Relaxed structures: C4H6O2S2

Hydrostatic pressure was applied to C4H6O2S2. The atoms and the lattice relaxed at each pressure.

C4H6O2S2 (P-1), relaxed in HSE06+D3 (VASP):
{"group": "P-1", "cell": {"a": 5.282, "b": 5.73, "c": 10.649, "alpha": 93.74, "beta": 90.37, "gamma": 109.09}, "sites": [["C", "2i", 0.346, 0.745, 0.6569], ["C", "2i", 0.3689, 0.8791, 0.2175], ["C", "2i", 0.3984, 0.8809, 0.7877], ["C", "2i", 0.4477, 0.7172, 0.8837], ["H", "2i", 0.2019, 0.5588, 0.6567], ["H", "2i", 0.2172, 0.9222, 0.8155], ["H", "2i", 0.2593, 0.8245, 0.1278], ["H", "2i", 0.2762, 0.8501, 0.5909], ["H", "2i", 0.2865, 0.4048, 0.9555], ["H", "2i", 0.44, 0.7312, 0.2453], ["O", "2i", 0.2463, 0.5123, 0.892], ["O", "2i", 0.3453, 0.2276, 0.0512], ["S", "2i", 0.1376, 0.9141, 0.338], ["S", "2i", 0.3394, 0.2809, 0.3925]]}

C4H6O2S2 (P-1), relaxed in rVV10 (our DFT code):
{"group": "P-1", "cell": {"a": 5.212, "b": 5.676, "c": 10.571, "alpha": 85.2, "beta": 89.64, "gamma": 70.6}, "sites": [["C", "2i", 0.3377, 0.2557, 0.6542], ["C", "2i", 0.3709, 0.1325, 0.219], ["C", "2i", 0.3933, 0.1137, 0.7872], ["C", "2i", 0.4462, 0.277, 0.8837], ["H", "2i", 0.1882, 0.4446, 0.654], ["H", "2i", 0.2074, 0.0725, 0.8159], ["H", "2i", 0.26, 0.1957, 0.1282], ["H", "2i", 0.2698, 0.1493, 0.5874], ["H", "2i", 0.2805, 0.5938, 0.9575], ["H", "2i", 0.444, 0.2789, 0.2502], ["O", "2i", 0.2364, 0.4856, 0.894], ["O", "2i", 0.3389, 0.7796, 0.053], ["S", "2i", 0.1241, 0.0934, 0.3401], ["S", "2i", 0.3404, 0.7113, 0.3994]]}

C4H6O2S2 (P-1), relaxed in r2SCAN+D3(BJ) (our DFT code):
{"group": "P-1", "cell": {"a": 5.2, "b": 5.671, "c": 10.519, "alpha": 85.35, "beta": 89.71, "gamma": 71.25}, "sites": [["C", "2i", 0.3413, 0.2541, 0.6548], ["C", "2i", 0.3733, 0.1276, 0.2172], ["C", "2i", 0.3937, 0.1158, 0.788], ["C", "2i", 0.4467, 0.2801, 0.8837], ["H", "2i", 0.195, 0.4412, 0.6539], ["H", "2i", 0.2083, 0.0752, 0.8168], ["H", "2i", 0.2637, 0.1863, 0.1264], ["H", "2i", 0.2734, 0.1467, 0.5887], ["H", "2i", 0.2856, 0.5932, 0.9559], ["H", "2i", 0.4474, 0.2743, 0.2466], ["O", "2i", 0.242, 0.4863, 0.8923], ["O", "2i", 0.3423, 0.7749, 0.0521], ["S", "2i", 0.1314, 0.0901, 0.3392], ["S", "2i", 0.3373, 0.7156, 0.3969]]}

C4H6O2S2 (P-1), relaxed in r2SCAN+rVV10 (our DFT code):
{"group": "P-1", "cell": {"a": 5.173, "b": 5.69, "c": 10.455, "alpha": 95.13, "beta": 90.15, "gamma": 108.88}, "sites": [["C", "2i", 0.3423, 0.7467, 0.6542], ["C", "2i", 0.3683, 0.8721, 0.2139], ["C", "2i", 0.3959, 0.8851, 0.789], ["C", "2i", 0.4485, 0.7206, 0.8844], ["H", "2i", 0.1937, 0.5598, 0.6519], ["H", "2i", 0.2095, 0.9258, 0.8178], ["H", "2i", 0.2562, 0.8153, 0.1221], ["H", "2i", 0.2752, 0.8543, 0.5876], ["H", "2i", 0.2836, 0.4079, 0.9554], ["H", "2i", 0.4417, 0.7242, 0.242], ["O", "2i", 0.2406, 0.5157, 0.8919], ["O", "2i", 0.3382, 0.2258, 0.0507], ["S", "2i", 0.1276, 0.909, 0.3376], ["S", "2i", 0.3347, 0.2842, 0.3965]]}

C4H6O2S2 (P-1), at 1.5 GPa, relaxed in HSE06+D3 (VASP):
{"group": "P-1", "cell": {"a": 5.072, "b": 5.516, "c": 10.405, "alpha": 85.1, "beta": 89.56, "gamma": 71.21}, "sites": [["C", "2i", 0.3355, 0.2537, 0.6541], ["C", "2i", 0.3747, 0.1392, 0.2182], ["C", "2i", 0.3877, 0.1102, 0.7882], ["C", "2i", 0.444, 0.2769, 0.8842], ["H", "2i", 0.1865, 0.4466, 0.653], ["H", "2i", 0.1974, 0.0697, 0.8179], ["H", "2i", 0.2611, 0.203, 0.127], ["H", "2i", 0.2635, 0.1456, 0.5873], ["H", "2i", 0.2749, 0.5954, 0.9616], ["H", "2i", 0.4518, 0.2888, 0.248], ["O", "2i", 0.2322, 0.4832, 0.898], ["O", "2i", 0.3337, 0.777, 0.0557], ["S", "2i", 0.1307, 0.0995, 0.3405], ["S", "2i", 0.3377, 0.7185, 0.3984]]}

C4H6O2S2 (P-1), at 1.5 GPa, relaxed in rVV10 (our DFT code):
{"group": "P-1", "cell": {"a": 5.036, "b": 5.503, "c": 10.407, "alpha": 84.39, "beta": 89.0, "gamma": 71.21}, "sites": [["C", "2i", 0.328, 0.2526, 0.6537], ["C", "2i", 0.3799, 0.1485, 0.2183], ["C", "2i", 0.3821, 0.1051, 0.789], ["C", "2i", 0.4426, 0.271, 0.8849], ["H", "2i", 0.1753, 0.4464, 0.6529], ["H", "2i", 0.1879, 0.0653, 0.8195], ["H", "2i", 0.2582, 0.1437, 0.5864], ["H", "2i", 0.2652, 0.2179, 0.1268], ["H", "2i", 0.2721, 0.5931, 0.9628], ["H", "2i", 0.4601, 0.2959, 0.2501], ["O", "2i", 0.2256, 0.4804, 0.8996], ["O", "2i", 0.3298, 0.7837, 0.0565], ["S", "2i", 0.1238, 0.1072, 0.3416], ["S", "2i", 0.3393, 0.7131, 0.402]]}

C4H6O2S2 (P-1), at 1.5 GPa, relaxed in r2SCAN+D3(BJ) (our DFT code):
{"group": "P-1", "cell": {"a": 5.012, "b": 5.478, "c": 10.335, "alpha": 84.4, "beta": 89.3, "gamma": 71.76}, "sites": [["C", "2i", 0.3311, 0.2527, 0.6534], ["C", "2i", 0.3817, 0.1449, 0.217], ["C", "2i", 0.3825, 0.107, 0.7891], ["C", "2i", 0.443, 0.2735, 0.8848], ["H", "2i", 0.1815, 0.4458, 0.6518], ["H", "2i", 0.1884, 0.0675, 0.819], ["H", "2i", 0.2603, 0.1435, 0.5863], ["H", "2i", 0.2678, 0.2116, 0.1251], ["H", "2i", 0.2755, 0.5922, 0.9617], ["H", "2i", 0.4631, 0.2925, 0.2479], ["O", "2i", 0.2292, 0.4802, 0.8984], ["O", "2i", 0.3318, 0.7797, 0.0558], ["S", "2i", 0.1295, 0.1042, 0.3406], ["S", "2i", 0.3361, 0.7161, 0.4003]]}

C4H6O2S2 (P-1), at 1.5 GPa, relaxed in r2SCAN+rVV10 (our DFT code):
{"group": "P-1", "cell": {"a": 4.999, "b": 5.479, "c": 10.313, "alpha": 84.18, "beta": 89.37, "gamma": 71.77}, "sites": [["C", "2i", 0.3315, 0.251, 0.6535], ["C", "2i", 0.3791, 0.146, 0.2151], ["C", "2i", 0.3834, 0.1055, 0.79], ["C", "2i", 0.4437, 0.2729, 0.8852], ["H", "2i", 0.1803, 0.444, 0.6511], ["H", "2i", 0.1887, 0.0657, 0.8202], ["H", "2i", 0.262, 0.1404, 0.5864], ["H", "2i", 0.2637, 0.2109, 0.1229], ["H", "2i", 0.2746, 0.5921, 0.9616], ["H", "2i", 0.4598, 0.2954, 0.2448], ["O", "2i", 0.2287, 0.4793, 0.8983], ["O", "2i", 0.33, 0.7794, 0.0553], ["S", "2i", 0.1279, 0.1055, 0.3401], ["S", "2i", 0.3349, 0.7165, 0.3999]]}

C4H6O2S2 (P-1), at 3 GPa, relaxed in HSE06+D3 (VASP):
{"group": "P-1", "cell": {"a": 4.952, "b": 5.389, "c": 10.252, "alpha": 84.69, "beta": 88.98, "gamma": 71.33}, "sites": [["C", "2i", 0.326, 0.2511, 0.6524], ["C", "2i", 0.3779, 0.1047, 0.7885], ["C", "2i", 0.3831, 0.151, 0.2198], ["C", "2i", 0.4408, 0.2734, 0.8841], ["H", "2i", 0.1726, 0.4478, 0.6504], ["H", "2i", 0.182, 0.0658, 0.8203], ["H", "2i", 0.2545, 0.1394, 0.5852], ["H", "2i", 0.2691, 0.2238, 0.1276], ["H", "2i", 0.2698, 0.5983, 0.9647], ["H", "2i", 0.4651, 0.299, 0.2531], ["O", "2i", 0.2255, 0.4832, 0.9006], ["O", "2i", 0.3282, 0.782, 0.0585], ["S", "2i", 0.1279, 0.1074, 0.3411], ["S", "2i", 0.3404, 0.719, 0.402]]}

C4H6O2S2 (P-1), at 3 GPa, relaxed in rVV10 (our DFT code):
{"group": "P-1", "cell": {"a": 4.936, "b": 5.396, "c": 10.285, "alpha": 83.99, "beta": 88.73, "gamma": 71.48}, "sites": [["C", "2i", 0.3226, 0.2492, 0.6529], ["C", "2i", 0.376, 0.0989, 0.7897], ["C", "2i", 0.3846, 0.1593, 0.2183], ["C", "2i", 0.4413, 0.2668, 0.8853], ["H", "2i", 0.1665, 0.4458, 0.6513], ["H", "2i", 0.1772, 0.06, 0.8215], ["H", "2i", 0.2531, 0.1375, 0.585], ["H", "2i", 0.2681, 0.2339, 0.1261], ["H", "2i", 0.2683, 0.5944, 0.9649], ["H", "2i", 0.4687, 0.3068, 0.2517], ["O", "2i", 0.221, 0.4782, 0.9017], ["O", "2i", 0.3241, 0.7878, 0.058], ["S", "2i", 0.122, 0.1155, 0.3419], ["S", "2i", 0.3393, 0.7142, 0.4039]]}

C4H6O2S2 (P-1), at 3 GPa, relaxed in r2SCAN+D3(BJ) (our DFT code):
{"group": "P-1", "cell": {"a": 4.91, "b": 5.356, "c": 10.212, "alpha": 84.03, "beta": 88.92, "gamma": 72.03}, "sites": [["C", "2i", 0.3242, 0.2497, 0.6525], ["C", "2i", 0.3749, 0.1005, 0.7897], ["C", "2i", 0.3882, 0.1567, 0.2177], ["C", "2i", 0.4405, 0.2692, 0.8852], ["H", "2i", 0.1715, 0.4463, 0.6502], ["H", "2i", 0.1759, 0.062, 0.821], ["H", "2i", 0.2533, 0.1376, 0.5849], ["H", "2i", 0.271, 0.594, 0.9643], ["H", "2i", 0.2731, 0.2302, 0.1252], ["H", "2i", 0.4741, 0.3039, 0.2509], ["O", "2i", 0.2233, 0.4784, 0.9009], ["O", "2i", 0.327, 0.7842, 0.0576], ["S", "2i", 0.1282, 0.113, 0.3412], ["S", "2i", 0.3373, 0.7168, 0.4027]]}

C4H6O2S2 (P-1), at 3 GPa, relaxed in r2SCAN+rVV10 (our DFT code):
{"group": "P-1", "cell": {"a": 4.901, "b": 5.357, "c": 10.197, "alpha": 83.92, "beta": 88.97, "gamma": 72.02}, "sites": [["C", "2i", 0.3245, 0.2488, 0.6525], ["C", "2i", 0.3755, 0.0995, 0.7902], ["C", "2i", 0.3868, 0.1578, 0.2168], ["C", "2i", 0.4413, 0.2685, 0.8855], ["H", "2i", 0.1709, 0.4454, 0.65], ["H", "2i", 0.1759, 0.0609, 0.8217], ["H", "2i", 0.2545, 0.136, 0.5848], ["H", "2i", 0.2707, 0.2308, 0.1239], ["H", "2i", 0.2707, 0.5941, 0.9643], ["H", "2i", 0.4727, 0.3057, 0.2496], ["O", "2i", 0.2233, 0.4778, 0.9009], ["O", "2i", 0.3255, 0.7847, 0.0572], ["S", "2i", 0.1268, 0.1141, 0.341], ["S", "2i", 0.3363, 0.717, 0.4024]]}

C4H6O2S2 (P-1), at 4.5 GPa, relaxed in HSE06+D3 (VASP):
{"group": "P-1", "cell": {"a": 4.869, "b": 5.307, "c": 10.128, "alpha": 84.23, "beta": 88.85, "gamma": 71.42}, "sites": [["C", "2i", 0.3224, 0.2494, 0.6509], ["C", "2i", 0.3744, 0.1003, 0.7888], ["C", "2i", 0.3845, 0.1591, 0.2197], ["C", "2i", 0.4408, 0.2704, 0.8844], ["H", "2i", 0.1654, 0.4483, 0.6479], ["H", "2i", 0.1748, 0.062, 0.8217], ["H", "2i", 0.252, 0.1353, 0.5831], ["H", "2i", 0.2669, 0.6004, 0.9661], ["H", "2i", 0.2689, 0.2362, 0.1265], ["H", "2i", 0.4689, 0.3072, 0.2545], ["O", "2i", 0.2226, 0.4822, 0.9017], ["O", "2i", 0.3223, 0.7857, 0.0591], ["S", "2i", 0.1239, 0.1127, 0.3413], ["S", "2i", 0.3394, 0.7183, 0.404]]}

C4H6O2S2 (P-1), at 4.5 GPa, relaxed in rVV10 (our DFT code):
{"group": "P-1", "cell": {"a": 4.867, "b": 5.317, "c": 10.184, "alpha": 83.72, "beta": 88.52, "gamma": 71.58}, "sites": [["C", "2i", 0.3191, 0.2457, 0.652], ["C", "2i", 0.3723, 0.0938, 0.7903], ["C", "2i", 0.3869, 0.1679, 0.2184], ["C", "2i", 0.4409, 0.2636, 0.8855], ["H", "2i", 0.1594, 0.444, 0.6495], ["H", "2i", 0.1703, 0.0556, 0.8232], ["H", "2i", 0.2514, 0.1308, 0.5838], ["H", "2i", 0.266, 0.5964, 0.966], ["H", "2i", 0.2697, 0.2468, 0.1255], ["H", "2i", 0.4735, 0.3151, 0.2534], ["O", "2i", 0.2184, 0.4774, 0.9026], ["O", "2i", 0.3198, 0.7916, 0.0587], ["S", "2i", 0.1191, 0.1217, 0.3419], ["S", "2i", 0.3393, 0.715, 0.4053]]}

C4H6O2S2 (P-1), at 4.5 GPa, relaxed in r2SCAN+D3(BJ) (our DFT code):
{"group": "P-1", "cell": {"a": 4.837, "b": 5.272, "c": 10.108, "alpha": 83.74, "beta": 88.72, "gamma": 72.12}, "sites": [["C", "2i", 0.3197, 0.2472, 0.6515], ["C", "2i", 0.3704, 0.0957, 0.7901], ["C", "2i", 0.3917, 0.1654, 0.2183], ["C", "2i", 0.4396, 0.2659, 0.8855], ["H", "2i", 0.1639, 0.4461, 0.6486], ["H", "2i", 0.168, 0.0579, 0.8225], ["H", "2i", 0.2498, 0.1325, 0.5836], ["H", "2i", 0.2684, 0.5961, 0.9658], ["H", "2i", 0.2758, 0.2444, 0.1251], ["H", "2i", 0.4806, 0.3118, 0.2535], ["O", "2i", 0.2202, 0.4776, 0.9023], ["O", "2i", 0.3227, 0.7883, 0.0585], ["S", "2i", 0.1258, 0.1189, 0.3413], ["S", "2i", 0.338, 0.7171, 0.4046]]}

C4H6O2S2 (P-1), at 4.5 GPa, relaxed in r2SCAN+rVV10 (our DFT code):
{"group": "P-1", "cell": {"a": 4.832, "b": 5.27, "c": 10.098, "alpha": 83.69, "beta": 88.76, "gamma": 72.15}, "sites": [["C", "2i", 0.32, 0.2458, 0.6515], ["C", "2i", 0.3707, 0.0945, 0.7905], ["C", "2i", 0.391, 0.167, 0.2176], ["C", "2i", 0.4402, 0.2651, 0.8857], ["H", "2i", 0.1633, 0.4448, 0.6482], ["H", "2i", 0.1677, 0.0567, 0.8231], ["H", "2i", 0.2508, 0.13, 0.5835], ["H", "2i", 0.2682, 0.5963, 0.9659], ["H", "2i", 0.2744, 0.2458, 0.1241], ["H", "2i", 0.4801, 0.3138, 0.2528], ["O", "2i", 0.2203, 0.4769, 0.9023], ["O", "2i", 0.3214, 0.7888, 0.0583], ["S", "2i", 0.1249, 0.1204, 0.341], ["S", "2i", 0.3373, 0.7178, 0.4044]]}

C4H6O2S2 (P-1), at 6 GPa, relaxed in HSE06+D3 (VASP):
{"group": "P-1", "cell": {"a": 4.805, "b": 5.238, "c": 10.031, "alpha": 83.89, "beta": 88.7, "gamma": 71.48}, "sites": [["C", "2i", 0.3195, 0.2473, 0.6496], ["C", "2i", 0.3713, 0.0963, 0.7891], ["C", "2i", 0.3864, 0.1662, 0.22], ["C", "2i", 0.4406, 0.2675, 0.8845], ["H", "2i", 0.159, 0.4478, 0.6454], ["H", "2i", 0.1688, 0.0587, 0.8229], ["H", "2i", 0.2509, 0.1303, 0.5814], ["H", "2i", 0.2652, 0.6021, 0.967], ["H", "2i", 0.2698, 0.2477, 0.1262], ["H", "2i", 0.4733, 0.3139, 0.2563], ["O", "2i", 0.2204, 0.4817, 0.9024], ["O", "2i", 0.3181, 0.7895, 0.0596], ["S", "2i", 0.1208, 0.1175, 0.3411], ["S", "2i", 0.3388, 0.7183, 0.4056]]}

C4H6O2S2 (P-1), at 6 GPa, relaxed in rVV10 (our DFT code):
{"group": "P-1", "cell": {"a": 4.815, "b": 5.259, "c": 10.093, "alpha": 83.56, "beta": 88.36, "gamma": 71.5}, "sites": [["C", "2i", 0.3163, 0.2423, 0.651], ["C", "2i", 0.3695, 0.0901, 0.7907], ["C", "2i", 0.3881, 0.1745, 0.2183], ["C", "2i", 0.4407, 0.2615, 0.8855], ["H", "2i", 0.1525, 0.4419, 0.6472], ["H", "2i", 0.165, 0.053, 0.8247], ["H", "2i", 0.2521, 0.1237, 0.5827], ["H", "2i", 0.2644, 0.5988, 0.9667], ["H", "2i", 0.2704, 0.2559, 0.1247], ["H", "2i", 0.4756, 0.3221, 0.2543], ["O", "2i", 0.2168, 0.4778, 0.9031], ["O", "2i", 0.316, 0.7947, 0.0595], ["S", "2i", 0.1157, 0.1267, 0.3415], ["S", "2i", 0.3396, 0.7158, 0.4064]]}

C4H6O2S2 (P-1), at 6 GPa, relaxed in r2SCAN+D3(BJ) (our DFT code):
{"group": "P-1", "cell": {"a": 4.78, "b": 5.216, "c": 10.009, "alpha": 83.49, "beta": 88.64, "gamma": 72.01}, "sites": [["C", "2i", 0.3162, 0.2443, 0.6504], ["C", "2i", 0.3677, 0.0919, 0.7904], ["C", "2i", 0.3921, 0.172, 0.218], ["C", "2i", 0.4395, 0.2634, 0.8855], ["H", "2i", 0.1562, 0.4444, 0.6463], ["H", "2i", 0.1632, 0.0544, 0.8239], ["H", "2i", 0.249, 0.1262, 0.5822], ["H", "2i", 0.2664, 0.5981, 0.9663], ["H", "2i", 0.2749, 0.2537, 0.124], ["H", "2i", 0.4813, 0.3193, 0.2542], ["O", "2i", 0.2181, 0.4777, 0.9024], ["O", "2i", 0.3187, 0.7915, 0.0589], ["S", "2i", 0.1223, 0.1231, 0.3412], ["S", "2i", 0.3393, 0.7172, 0.4059]]}

C4H6O2S2 (P-1), at 6 GPa, relaxed in r2SCAN+rVV10 (our DFT code):
{"group": "P-1", "cell": {"a": 4.777, "b": 5.21, "c": 10.007, "alpha": 83.48, "beta": 88.64, "gamma": 72.16}, "sites": [["C", "2i", 0.3167, 0.2438, 0.6506], ["C", "2i", 0.3673, 0.0909, 0.7909], ["C", "2i", 0.3931, 0.1733, 0.2178], ["C", "2i", 0.4397, 0.2628, 0.8859], ["H", "2i", 0.1571, 0.4445, 0.6466], ["H", "2i", 0.1618, 0.0537, 0.8243], ["H", "2i", 0.2489, 0.126, 0.582], ["H", "2i", 0.2663, 0.5986, 0.9669], ["H", "2i", 0.2757, 0.2554, 0.1236], ["H", "2i", 0.4839, 0.3199, 0.2544], ["O", "2i", 0.2182, 0.4768, 0.9031], ["O", "2i", 0.3178, 0.7921, 0.0588], ["S", "2i", 0.1226, 0.1247, 0.3409], ["S", "2i", 0.3379, 0.7178, 0.4057]]}
